Computed properties of CsLiPbF6 (P312)

This crystal was derived from CsNaPbF6 (P312) by replacing Na by Li.

We optimised the atoms and lattice with plane-wave r2SCAN in our DFT code, keeping the symmetry. We then ran the hybrid HSE06 (VASP) on the result. For comparison we relaxed it with PBEsol (our DFT code).

Computing times, on virtual CPUs of a shared Intel Xeon server
Method | k-points | One run
r2SCAN (our DFT code) | 5×5×4 | 1.9 min on 1 CPU
PBEsol (our DFT code) | 5×5×4 | 52 s on 1 CPU
SCAN+rVV10 (VASP) | 5×5×4 | not given
r2SCAN+rVV10 (our DFT code) | 5×5×4 | 43 s on 1 CPU
HSE06 (VASP) | 3×3×2 | not given
CAM-B3LYP (our DFT code) | 3×3×2 | 2.1 min on 1 CPU
HSE06+BSE (VASP) | 4×4×4 | not given
One run is the wall time to compute the 9-atom cell from scratch, at fixed geometry with those k-points, plus any analysis of its bands, orbitals and charges, which differs between methods. The time of a method with +BSE in its name includes its semilocal bands and screening, but not the run whose gap it borrows.

Spin-orbit coupling is left out of the properties listed below, though the crystal holds Pb.

The crystal is trigonal (P312). Its primitive cell in fractional coordinates:
a, b, c = 5.494, 5.494, 6.573 Å; α, β, γ = 90°, 90°, 120°
F 0.3831 0.9968 0.677
F 0.0032 0.3864 0.677
F 0.6136 0.6169 0.677
F 0.0032 0.6169 0.323
F 0.6136 0.9968 0.323
F 0.3831 0.3864 0.323
Li 0.3333 0.6667 0.5
Cs 0 0 0
Pb 0.6667 0.3333 0.5

Cs has 6 F at 3.00 Å; Li has 6 F at 2.05 Å; Pb has 6 F at 2.08 Å.

Property | r2SCAN | HSE06 | PBEsol
Band gap (eV) | 4.35 | 5.59 | 3.66
Formation energy (eV/atom) | −2.617 | n/a | −2.426
Volume per atom (Å³) | 19.09 | n/a | 19.11
Mean static permittivity | 5.6 | n/a | 6.0
Bulk modulus (GPa) | n/a | n/a | 23
Harmonic-mean electron mass (m_e) | 1.169 | n/a | 1.143

In r2SCAN the gap is indirect; the valence edge is mainly F p; the conduction edge is mainly F p and Pb s. CAM-B3LYP typically makes a semiconductor's gap 2.5 eV too wide. The hybrid CAM-B3LYP in our DFT code disagrees on the band gap, giving 8.74 eV. Excitons were added by the Bethe-Salpeter equation (HSE06+BSE, in VASP), on r2SCAN bands moved rigidly to the gap of HSE06. In tests, such excitons' binding energies lay 10 to 90% above those of published calculations. The ions are held still. In a polar crystal their screening weakens the real binding, at times severalfold if it is well under 1 eV. HSE06's gap is often 1 to 3 eV too narrow in a wide-gap crystal, and about 1 eV in a thin film, which puts the excitons too low by as much, and an index up to 15% too high. In HSE06+BSE, the lowest direct exciton's binding energy is 3.26 eV and the lowest bright exciton's energy is 2.95 eV. The binding energy counts from the smallest direct gap, and that exciton is dark or weak.

At 0 K, r2SCAN finds no imaginary vibration at the zone centre.